Relaxed structures: Ga5AlAs5Sb

In Ga5AlAs5Sb, every Sb atom was replaced by P or Bi. Each began in the structure of Ga5AlAs5Sb, and the atoms and the lattice relaxed within its symmetry.

Ga5AlAs5P (P3m1), relaxed in PBEsol:
{"group": "P3m1", "cell": {"a": 3.964, "c": 19.612}, "sites": [["Al", "1b", "1/3", "2/3", 0.3338], ["As", "1b", "1/3", "2/3", 0.123], ["As", "1b", "1/3", "2/3", 0.4595], ["As", "1c", "2/3", "1/3", 0.291], ["As", "1c", "2/3", "1/3", 0.6277], ["As", "1c", "2/3", "1/3", 0.955], ["Ga", "1b", "1/3", "2/3", 0.6708], ["Ga", "1b", "1/3", "2/3", 0.9977], ["Ga", "1c", "2/3", "1/3", 0.1658], ["Ga", "1c", "2/3", "1/3", 0.5027], ["Ga", "1c", "2/3", "1/3", 0.8295], ["P", "1b", "1/3", "2/3", 0.7916]]}
